Relaxed structures: NbFe2

In NbFe2, the spins of the Fe atoms were started parallel, alternating in sign from one plane of Fe to the next, or absent. The atoms, the lattice and the sizes of the moments relaxed in each state.

NbFe2 (Fd-3m), spins ferromagnetic, relaxed in PBEsol (VASP):
{"group": "Fd-3m", "origin": 2, "cell": {"a": 6.682}, "sites": [["Fe", "16c", 0, 0, 0], ["Nb", "8b", 0.125, 0.125, 0.625]]}

NbFe2 (started in Fd-3m), spins alternating (001) planes, relaxed in PBEsol (VASP):
{"group": "I4_1/amd", "origin": 2, "cell": {"a": 4.7, "c": 6.705}, "sites": [["Fe", "8d", 0, 0, 0.5], ["Nb", "4a", 0, 0.25, 0.875]]}

NbFe2 (Fd-3m), no spin, relaxed in PBEsol (VASP):
{"group": "Fd-3m", "origin": 2, "cell": {"a": 6.653}, "sites": [["Fe", "16c", 0, 0, 0], ["Nb", "8b", 0.125, 0.125, 0.625]]}
